Relaxed structures: CuInS2

Biaxial strain was applied to CuInS2 in the (110) plane. Positive strain is tensile. The atoms and the rest of the lattice relaxed, so that the only stress is the imposed one.

CuInS2 (P-4m2), relaxed in revTPSS (VASP):
{"group": "P-4m2", "cell": {"a": 3.949, "c": 5.493}, "sites": [["Cu", "1a", 0, 0, 0], ["In", "1c", 0.5, 0.5, 0.5], ["S", "2g", 0, 0.5, 0.2203]]}

CuInS2 (P-4m2), relaxed in LC-ωPBE (our DFT code):
{"group": "P-4m2", "cell": {"a": 3.898, "c": 5.437}, "sites": [["Cu", "1a", 0, 0, 0], ["In", "1c", 0.5, 0.5, 0.5], ["S", "2g", 0, 0.5, 0.2307]]}

CuInS2 (P-4m2), -1.5% biaxial strain in the (110) plane, relaxed in HSE06 (our DFT code):
{"group": "C222", "cell": {"a": 5.5, "b": 5.69, "c": 5.44}, "sites": [["Cu", "2a", 0, 0, 0], ["In", "2c", 0, 0.5, 0.5], ["S", "4k", 0.25, 0.25, 0.7727]]}

CuInS2 (P-4m2), -1.5% biaxial strain in the (110) plane, relaxed in PBEsol (our DFT code):
{"group": "C222", "cell": {"a": 5.438, "b": 5.633, "c": 5.369}, "sites": [["Cu", "2a", 0, 0, 0], ["In", "2c", 0, 0.5, 0.5], ["S", "4k", 0.25, 0.25, 0.7833]]}

CuInS2 (P-4m2), -1.5% biaxial strain in the (110) plane, relaxed in r2SCAN (our DFT code):
{"group": "C222", "cell": {"a": 5.478, "b": 5.672, "c": 5.406}, "sites": [["Cu", "2a", 0, 0, 0], ["In", "2c", 0, 0.5, 0.5], ["S", "4k", 0.25, 0.25, 0.779]]}

CuInS2 (P-4m2), -1.5% biaxial strain in the (110) plane, relaxed in BEEF-vdW (VASP):
{"group": "C222", "cell": {"a": 5.567, "b": 5.759, "c": 5.503}, "sites": [["Cu", "2a", 0, 0, 0], ["In", "2c", 0, 0.5, 0.5], ["S", "4k", 0.25, 0.25, 0.7771]]}

CuInS2 (P-4m2), -1.5% biaxial strain in the (110) plane, relaxed in revTPSS (VASP):
{"group": "C222", "cell": {"a": 5.501, "b": 5.701, "c": 5.41}, "sites": [["Cu", "2a", 0, 0, 0], ["In", "2c", 0, 0.5, 0.5], ["S", "4k", 0.25, 0.25, 0.7807]]}

CuInS2 (P-4m2), -1.5% biaxial strain in the (110) plane, relaxed in LC-ωPBE (our DFT code):
{"group": "C222", "cell": {"a": 5.429, "b": 5.619, "c": 5.357}, "sites": [["Cu", "2a", 0, 0, 0], ["In", "2c", 0, 0.5, 0.5], ["S", "4k", 0.25, 0.25, 0.7705]]}

CuInS2 (P-4m2), -1.5% biaxial strain in the (110) plane, relaxed in LDA (CP2K):
{"group": "C222", "cell": {"a": 5.389, "b": 5.583, "c": 5.346}, "sites": [["Cu", "2a", 0, 0, 0], ["In", "2c", 0, 0.5, 0.5], ["S", "4k", 0.25, 0.25, 0.7841]]}

CuInS2 (P-4m2), +1.5% biaxial strain in the (110) plane, relaxed in HSE06 (our DFT code):
{"group": "C222", "cell": {"a": 5.476, "b": 5.668, "c": 5.606}, "sites": [["Cu", "2a", 0, 0, 0], ["In", "2c", 0, 0.5, 0.5], ["S", "4k", 0.25, 0.25, 0.2299]]}

CuInS2 (P-4m2), +1.5% biaxial strain in the (110) plane, relaxed in PBEsol (our DFT code):
{"group": "C222", "cell": {"a": 5.407, "b": 5.603, "c": 5.532}, "sites": [["Cu", "2a", 0, 0, 0], ["In", "2c", 0, 0.5, 0.5], ["S", "4k", 0.25, 0.25, 0.2186]]}

CuInS2 (P-4m2), +1.5% biaxial strain in the (110) plane, relaxed in r2SCAN (our DFT code):
{"group": "C222", "cell": {"a": 5.449, "b": 5.645, "c": 5.571}, "sites": [["Cu", "2a", 0, 0, 0], ["In", "2c", 0, 0.5, 0.5], ["S", "4k", 0.25, 0.25, 0.2231]]}

CuInS2 (P-4m2), +1.5% biaxial strain in the (110) plane, relaxed in BEEF-vdW (VASP):
{"group": "C222", "cell": {"a": 5.543, "b": 5.737, "c": 5.67}, "sites": [["Cu", "2a", 0, 0, 0], ["In", "2c", 0, 0.5, 0.5], ["S", "4k", 0.25, 0.25, 0.2251]]}

CuInS2 (P-4m2), +1.5% biaxial strain in the (110) plane, relaxed in revTPSS (VASP):
{"group": "C222", "cell": {"a": 5.466, "b": 5.668, "c": 5.574}, "sites": [["Cu", "2a", 0, 0, 0], ["In", "2c", 0, 0.5, 0.5], ["S", "4k", 0.25, 0.25, 0.2213]]}

CuInS2 (P-4m2), +1.5% biaxial strain in the (110) plane, relaxed in LC-ωPBE (our DFT code):
{"group": "C222", "cell": {"a": 5.403, "b": 5.594, "c": 5.52}, "sites": [["Cu", "2a", 0, 0, 0], ["In", "2c", 0, 0.5, 0.5], ["S", "4k", 0.25, 0.25, 0.2321]]}

CuInS2 (P-4m2), +1.5% biaxial strain in the (110) plane, relaxed in LDA (CP2K):
{"group": "C222", "cell": {"a": 5.357, "b": 5.553, "c": 5.509}, "sites": [["Cu", "2a", 0, 0, 0], ["In", "2c", 0, 0.5, 0.5], ["S", "4k", 0.25, 0.25, 0.2177]]}

CuInS2 (P-4m2), +3% biaxial strain in the (110) plane, relaxed in HSE06 (our DFT code):
{"group": "C222", "cell": {"a": 5.366, "b": 5.752, "c": 5.689}, "sites": [["Cu", "2a", 0, 0, 0], ["In", "2c", 0, 0.5, 0.5], ["S", "4k", 0.25, 0.25, 0.2313]]}

CuInS2 (P-4m2), +3% biaxial strain in the (110) plane, relaxed in PBEsol (our DFT code):
{"group": "C222", "cell": {"a": 5.291, "b": 5.686, "c": 5.614}, "sites": [["Cu", "2a", 0, 0, 0], ["In", "2c", 0, 0.5, 0.5], ["S", "4k", 0.25, 0.25, 0.2196]]}

CuInS2 (P-4m2), +3% biaxial strain in the (110) plane, relaxed in r2SCAN (our DFT code):
{"group": "C222", "cell": {"a": 5.336, "b": 5.728, "c": 5.653}, "sites": [["Cu", "2a", 0, 0, 0], ["In", "2c", 0, 0.5, 0.5], ["S", "4k", 0.25, 0.25, 0.2242]]}

CuInS2 (P-4m2), +3% biaxial strain in the (110) plane, relaxed in BEEF-vdW (VASP):
{"group": "C222", "cell": {"a": 5.433, "b": 5.822, "c": 5.754}, "sites": [["Cu", "2a", 0, 0, 0], ["In", "2c", 0, 0.5, 0.5], ["S", "4k", 0.25, 0.25, 0.2263]]}

CuInS2 (P-4m2), +3% biaxial strain in the (110) plane, relaxed in LDA (GPAW):
{"group": "C222", "cell": {"a": 5.231, "b": 5.624, "c": 5.563}, "sites": [["Cu", "2a", 0, 0, 0], ["In", "2c", 0, 0.5, 0.5], ["S", "4k", 0.25, 0.25, 0.2196]]}

CuInS2 (P-4m2), +3% biaxial strain in the (110) plane, relaxed in revTPSS (VASP):
{"group": "C222", "cell": {"a": 5.345, "b": 5.752, "c": 5.657}, "sites": [["Cu", "2a", 0, 0, 0], ["In", "2c", 0, 0.5, 0.5], ["S", "4k", 0.25, 0.25, 0.2224]]}

CuInS2 (P-4m2), +3% biaxial strain in the (110) plane, relaxed in LC-ωPBE (our DFT code):
{"group": "C222", "cell": {"a": 5.292, "b": 5.677, "c": 5.602}, "sites": [["Cu", "2a", 0, 0, 0], ["In", "2c", 0, 0.5, 0.5], ["S", "4k", 0.25, 0.25, 0.2334]]}

CuInS2 (P-4m2), +3% biaxial strain in the (110) plane, other dimensions held, relaxed in HSE06 (our DFT code):
{"group": "C222", "cell": {"a": 5.584, "b": 5.752, "c": 5.689}, "sites": [["Cu", "2a", 0, 0, 0], ["In", "2c", 0, 0.5, 0.5], ["S", "4k", 0.25, 0.25, 0.2331]]}

CuInS2 (P-4m2), +3% biaxial strain in the (110) plane, other dimensions held, relaxed in PBEsol (our DFT code):
{"group": "C222", "cell": {"a": 5.521, "b": 5.686, "c": 5.614}, "sites": [["Cu", "2a", 0, 0, 0], ["In", "2c", 0, 0.5, 0.5], ["S", "4k", 0.25, 0.25, 0.2201]]}

CuInS2 (P-4m2), +3% biaxial strain in the (110) plane, other dimensions held, relaxed in r2SCAN (our DFT code):
{"group": "C222", "cell": {"a": 5.561, "b": 5.728, "c": 5.653}, "sites": [["Cu", "2a", 0, 0, 0], ["In", "2c", 0, 0.5, 0.5], ["S", "4k", 0.25, 0.25, 0.2253]]}

CuInS2 (P-4m2), +3% biaxial strain in the (110) plane, other dimensions held, relaxed in BEEF-vdW (VASP):
{"group": "C222", "cell": {"a": 5.652, "b": 5.822, "c": 5.754}, "sites": [["Cu", "2a", 0, 0, 0], ["In", "2c", 0, 0.5, 0.5], ["S", "4k", 0.25, 0.25, 0.2272]]}

CuInS2 (P-4m2), +3% biaxial strain in the (110) plane, other dimensions held, relaxed in revTPSS (VASP):
{"group": "C222", "cell": {"a": 5.585, "b": 5.752, "c": 5.657}, "sites": [["Cu", "2a", 0, 0, 0], ["In", "2c", 0, 0.5, 0.5], ["S", "4k", 0.25, 0.25, 0.2233]]}

CuInS2 (P-4m2), +3% biaxial strain in the (110) plane, other dimensions held, relaxed in LC-ωPBE (our DFT code):
{"group": "C222", "cell": {"a": 5.511, "b": 5.677, "c": 5.602}, "sites": [["Cu", "2a", 0, 0, 0], ["In", "2c", 0, 0.5, 0.5], ["S", "4k", 0.25, 0.25, 0.2356]]}

CuInS2 (P-4m2), +3% biaxial strain in the (110) plane, other dimensions held, relaxed in LDA (CP2K):
{"group": "C222", "cell": {"a": 5.471, "b": 5.635, "c": 5.59}, "sites": [["Cu", "2a", 0, 0, 0], ["In", "2c", 0, 0.5, 0.5], ["S", "4k", 0.25, 0.25, 0.219]]}
